Relaxed structures: MgCdZnO3

Biaxial strain was applied to MgCdZnO3 in the (11-20) plane. Positive strain is tensile. The atoms and the rest of the lattice relaxed, so that the only stress is the imposed one.

MgCdZnO3 (P3m1), relaxed in PBEsol (VASP):
{"group": "P3m1", "cell": {"a": 3.099, "c": 7.704}, "sites": [["Cd", "1c", "2/3", "1/3", 0.332], ["Mg", "1a", 0, 0, 0.9891], ["O", "1a", 0, 0, 0.5257], ["O", "1b", "1/3", "2/3", 0.1375], ["O", "1c", "2/3", "1/3", 0.8374], ["Zn", "1b", "1/3", "2/3", 0.6783]]}

MgCdZnO3 (P3m1), relaxed in r2SCAN (VASP):
{"group": "P3m1", "cell": {"a": 3.099, "c": 7.72}, "sites": [["Cd", "1c", "2/3", "1/3", 0.3319], ["Mg", "1a", 0, 0, 0.989], ["O", "1a", 0, 0, 0.5255], ["O", "1b", "1/3", "2/3", 0.1372], ["O", "1c", "2/3", "1/3", 0.8381], ["Zn", "1b", "1/3", "2/3", 0.6784]]}

MgCdZnO3 (P3m1), relaxed in LDA (CP2K):
{"group": "P3m1", "cell": {"a": 3.079, "c": 7.65}, "sites": [["Cd", "1c", "2/3", "1/3", 0.3328], ["Mg", "1a", 0, 0, 0.9894], ["O", "1a", 0, 0, 0.5263], ["O", "1b", "1/3", "2/3", 0.1382], ["O", "1c", "2/3", "1/3", 0.8356], ["Zn", "1b", "1/3", "2/3", 0.6777]]}

MgCdZnO3 (P3m1), -2% biaxial strain in the (11-20) plane, relaxed in PBEsol (VASP):
{"group": "Cm", "cell": {"a": 5.26, "b": 3.158, "c": 7.55, "beta": 90.0}, "sites": [["Cd", "2a", 0.1669, 0.5, 0.332], ["Mg", "2a", 0.4965, 0.5, 0.9889], ["O", "2a", 0.006, 0, 0.526], ["O", "2a", 0.1638, 0.5, 0.8376], ["O", "2a", 0.3295, 0, 0.1372], ["Zn", "2a", 0.3374, 0, 0.6783]]}

MgCdZnO3 (P3m1), -2% biaxial strain in the (11-20) plane, relaxed in r2SCAN (VASP):
{"group": "Cm", "cell": {"a": 5.26, "b": 3.155, "c": 7.565, "beta": 90.0}, "sites": [["Cd", "2a", 0.167, 0.5, 0.3319], ["Mg", "2a", 0.4968, 0.5, 0.9887], ["O", "2a", 0.0059, 0, 0.5257], ["O", "2a", 0.1641, 0.5, 0.8382], ["O", "2a", 0.3296, 0, 0.1367], ["Zn", "2a", 0.3367, 0, 0.6788]]}

MgCdZnO3 (P3m1), -2% biaxial strain in the (11-20) plane, relaxed in LDA (CP2K):
{"group": "Cm", "cell": {"a": 5.227, "b": 3.139, "c": 7.497, "beta": 90.0}, "sites": [["Cd", "2a", 0.1666, 0.5, 0.3328], ["Mg", "2a", 0.497, 0.5, 0.9889], ["O", "2a", 0.0059, 0, 0.5266], ["O", "2a", 0.1636, 0.5, 0.8358], ["O", "2a", 0.3297, 0, 0.1381], ["Zn", "2a", 0.3372, 0, 0.6777]]}

MgCdZnO3 (P3m1), -1% biaxial strain in the (11-20) plane, relaxed in PBEsol (VASP):
{"group": "Cm", "cell": {"a": 5.314, "b": 3.128, "c": 7.627, "beta": 90.0}, "sites": [["Cd", "2a", 0.1668, 0.5, 0.332], ["Mg", "2a", 0.4981, 0.5, 0.989], ["O", "2a", 0.0033, 0, 0.5258], ["O", "2a", 0.165, 0.5, 0.8375], ["O", "2a", 0.3312, 0, 0.1373], ["Zn", "2a", 0.3356, 0, 0.6783]]}

MgCdZnO3 (P3m1), -1% biaxial strain in the (11-20) plane, relaxed in r2SCAN (VASP):
{"group": "Cm", "cell": {"a": 5.314, "b": 3.126, "c": 7.643, "beta": 90.0}, "sites": [["Cd", "2a", 0.167, 0.5, 0.3319], ["Mg", "2a", 0.4984, 0.5, 0.9888], ["O", "2a", 0.0031, 0, 0.5256], ["O", "2a", 0.1653, 0.5, 0.8381], ["O", "2a", 0.3315, 0, 0.1369], ["Zn", "2a", 0.3347, 0, 0.6786]]}

MgCdZnO3 (P3m1), -1% biaxial strain in the (11-20) plane, relaxed in LDA (CP2K):
{"group": "Cm", "cell": {"a": 5.28, "b": 3.108, "c": 7.574, "beta": 90.0}, "sites": [["Cd", "2a", 0.1665, 0.5, 0.3328], ["Mg", "2a", 0.4988, 0.5, 0.9893], ["O", "2a", 0.0028, 0, 0.5264], ["O", "2a", 0.1651, 0.5, 0.8356], ["O", "2a", 0.3316, 0, 0.1381], ["Zn", "2a", 0.3352, 0, 0.6778]]}

MgCdZnO3 (P3m1), +1% biaxial strain in the (11-20) plane, relaxed in PBEsol (VASP):
{"group": "Cm", "cell": {"a": 5.421, "b": 3.072, "c": 7.781, "beta": 90.0}, "sites": [["Cd", "2a", 0.3336, 0, 0.668], ["Mg", "2a", 0.498, 0.5, 0.0108], ["O", "2a", 0.0036, 0, 0.4746], ["O", "2a", 0.1643, 0.5, 0.8623], ["O", "2a", 0.3314, 0, 0.1625], ["Zn", "2a", 0.1692, 0.5, 0.3219]]}

MgCdZnO3 (P3m1), +1% biaxial strain in the (11-20) plane, relaxed in r2SCAN (VASP):
{"group": "Cm", "cell": {"a": 5.421, "b": 3.074, "c": 7.797, "beta": 90.0}, "sites": [["Cd", "2a", 0.3338, 0, 0.6681], ["Mg", "2a", 0.4983, 0.5, 0.0109], ["O", "2a", 0.0034, 0, 0.4748], ["O", "2a", 0.1647, 0.5, 0.8626], ["O", "2a", 0.3317, 0, 0.1619], ["Zn", "2a", 0.1681, 0.5, 0.3217]]}

MgCdZnO3 (P3m1), +1% biaxial strain in the (11-20) plane, relaxed in LDA (CP2K):
{"group": "Cm", "cell": {"a": 5.387, "b": 3.053, "c": 7.727, "beta": 90.0}, "sites": [["Cd", "2a", 0.3331, 0, 0.6673], ["Mg", "2a", 0.4991, 0.5, 0.0105], ["O", "2a", 0.0029, 0, 0.4739], ["O", "2a", 0.1647, 0.5, 0.8615], ["O", "2a", 0.3315, 0, 0.1644], ["Zn", "2a", 0.1687, 0.5, 0.3224]]}

MgCdZnO3 (P3m1), +2% biaxial strain in the (11-20) plane, relaxed in PBEsol (VASP):
{"group": "Cm", "cell": {"a": 5.475, "b": 3.048, "c": 7.858, "beta": 90.0}, "sites": [["Cd", "2a", 0.3339, 0, 0.6681], ["Mg", "2a", 0.4958, 0.5, 0.0107], ["O", "2a", 0.0076, 0, 0.4748], ["O", "2a", 0.1617, 0.5, 0.8619], ["O", "2a", 0.3289, 0, 0.1624], ["Zn", "2a", 0.1721, 0.5, 0.3222]]}

MgCdZnO3 (P3m1), +2% biaxial strain in the (11-20) plane, relaxed in r2SCAN (VASP):
{"group": "Cm", "cell": {"a": 5.475, "b": 3.05, "c": 7.874, "beta": 90.0}, "sites": [["Cd", "2a", 0.3341, 0, 0.6682], ["Mg", "2a", 0.4962, 0.5, 0.0109], ["O", "2a", 0.0072, 0, 0.475], ["O", "2a", 0.1619, 0.5, 0.8622], ["O", "2a", 0.3295, 0, 0.1617], ["Zn", "2a", 0.1712, 0.5, 0.322]]}

MgCdZnO3 (P3m1), +2% biaxial strain in the (11-20) plane, relaxed in LDA (CP2K):
{"group": "Cm", "cell": {"a": 5.44, "b": 3.028, "c": 7.803, "beta": 90.0}, "sites": [["Cd", "2a", 0.3341, 0, 0.6675], ["Mg", "2a", 0.4951, 0.5, 0.0107], ["O", "2a", 0.0085, 0, 0.4739], ["O", "2a", 0.1614, 0.5, 0.8611], ["O", "2a", 0.3278, 0, 0.164], ["Zn", "2a", 0.1732, 0.5, 0.3228]]}

MgCdZnO3 (P3m1), +2% biaxial strain in the (11-20) plane, other dimensions held, relaxed in PBEsol (VASP):
{"group": "Cm", "cell": {"a": 5.475, "b": 3.099, "c": 7.858, "beta": 90.0}, "sites": [["Cd", "2a", 0.3337, 0, 0.6678], ["Mg", "2a", 0.4974, 0.5, 0.0106], ["O", "2a", 0.0048, 0, 0.4749], ["O", "2a", 0.1636, 0.5, 0.8615], ["O", "2a", 0.3306, 0, 0.1628], ["Zn", "2a", 0.1699, 0.5, 0.3224]]}

MgCdZnO3 (P3m1), +2% biaxial strain in the (11-20) plane, other dimensions held, relaxed in r2SCAN (VASP):
{"group": "Cm", "cell": {"a": 5.475, "b": 3.099, "c": 7.874, "beta": 90.0}, "sites": [["Cd", "2a", 0.3338, 0, 0.668], ["Mg", "2a", 0.4977, 0.5, 0.0107], ["O", "2a", 0.0044, 0, 0.4752], ["O", "2a", 0.1638, 0.5, 0.8619], ["O", "2a", 0.331, 0, 0.1621], ["Zn", "2a", 0.1692, 0.5, 0.322]]}

MgCdZnO3 (P3m1), +2% biaxial strain in the (11-20) plane, other dimensions held, relaxed in LDA (CP2K):
{"group": "Cm", "cell": {"a": 5.44, "b": 3.079, "c": 7.803, "beta": 90.0}, "sites": [["Cd", "2a", 0.3332, 0, 0.6672], ["Mg", "2a", 0.4988, 0.5, 0.0104], ["O", "2a", 0.004, 0, 0.4741], ["O", "2a", 0.1641, 0.5, 0.8607], ["O", "2a", 0.3305, 0, 0.1646], ["Zn", "2a", 0.1695, 0.5, 0.3229]]}
